Relaxed structures: Mn2CoNi

Biaxial strain was applied to Mn2CoNi in the (100) plane. Positive strain is tensile. Indices refer to the conventional cell of the ordered crystal (Pmmm). On the tetragonal axes of the simpler crystal in which Co and Ni aren't told apart, (100) is of the type {100}. The atoms and the rest of the lattice relaxed, so that the only stress is the imposed one.

Mn2CoNi (Pmmm), +0.75% biaxial strain in the (100) plane, spin-polarized, relaxed in PBE (Quantum ESPRESSO):
{"group": "Cmme", "cell": {"a": 5.018, "b": 7.163, "c": 5.061}, "sites": [["Co", "4a", 0.25, 0, 0], ["Mn", "4g", 0, 0.25, 0.2401], ["Mn", "4g", 0, 0.25, 0.7453], ["Ni", "4b", 0.25, 0, 0.5]]}

Mn2CoNi (Pmmm), +1.5% biaxial strain in the (100) plane, spin-polarized, relaxed in PBE (Quantum ESPRESSO):
{"group": "Cmme", "cell": {"a": 5.001, "b": 7.216, "c": 5.098}, "sites": [["Co", "4a", 0.25, 0, 0], ["Mn", "4g", 0, 0.25, 0.2396], ["Mn", "4g", 0, 0.25, 0.7434], ["Ni", "4b", 0.25, 0, 0.5]]}

Mn2CoNi (Pmmm), +2.25% biaxial strain in the (100) plane, spin-polarized, relaxed in PBE (Quantum ESPRESSO):
{"group": "Cmme", "cell": {"a": 4.986, "b": 7.269, "c": 5.136}, "sites": [["Co", "4a", 0.25, 0, 0], ["Mn", "4g", 0, 0.25, 0.2392], ["Mn", "4g", 0, 0.25, 0.7415], ["Ni", "4b", 0.25, 0, 0.5]]}

Mn2CoNi (Pmmm), +2.25% biaxial strain in the (100) plane, other dimensions held, spin-polarized, relaxed in PBE (Quantum ESPRESSO):
{"group": "Cmme", "cell": {"a": 5.019, "b": 7.269, "c": 5.136}, "sites": [["Co", "4a", 0.25, 0, 0], ["Mn", "4g", 0, 0.25, 0.2395], ["Mn", "4g", 0, 0.25, 0.7419], ["Ni", "4b", 0.25, 0, 0.5]]}
